Relaxed structures: NiFe

The outermost plane of Fe on both faces of a (001) film of NiFe was replaced by Mn or Ru. The film has 8 atoms in its cell. They relaxed, at the in-plane lattice that an earlier step gave it.

A (001) film of NiFe, about 9 Å thick ({10-10} on the underlying hexagonal axes), spin-polarized, relaxed in PBEsol (Quantum ESPRESSO):
8
Lattice="4.0681 0 0 0 2.4765 0 0 0 20.114" pbc="T T F"
Fe 3.051 1.238 6.608
Ni 1.017 0 7.135
Ni 3.051 0 8.672
Fe 1.017 1.238 9.274
Fe 3.051 1.238 10.84
Ni 1.017 0 11.442
Ni 3.051 0 12.979
Fe 1.017 1.238 13.506

A (001) film of NiFe, about 9 Å thick ({10-10} on the underlying hexagonal axes), with Mn for the outermost Fe, spin-polarized, relaxed in PBEsol (Quantum ESPRESSO):
8
Lattice="4.0681 0 0 0 2.4765 0 0 0 19.937" pbc="T T F"
Mn 3.051 1.238 6.484
Ni 1.017 0 7.042
Ni 3.051 0 8.62
Fe 1.017 1.238 9.16
Fe 3.051 1.238 10.777
Ni 1.017 0 11.317
Ni 3.051 0 12.895
Mn 1.017 1.238 13.453

A (001) film of NiFe, about 9 Å thick ({10-10} on the underlying hexagonal axes), with Ru for the outermost Fe, spin-polarized, relaxed in PBEsol (Quantum ESPRESSO):
8
Lattice="4.0681 0 0 0 2.4765 0 0 0 19.937" pbc="T T F"
Ru 3.051 1.238 6.339
Ni 1.017 0 7.048
Ni 3.051 0 8.527
Fe 1.017 1.238 9.225
Fe 3.051 1.238 10.712
Ni 1.017 0 11.41
Ni 3.051 0 12.889
Ru 1.017 1.238 13.598
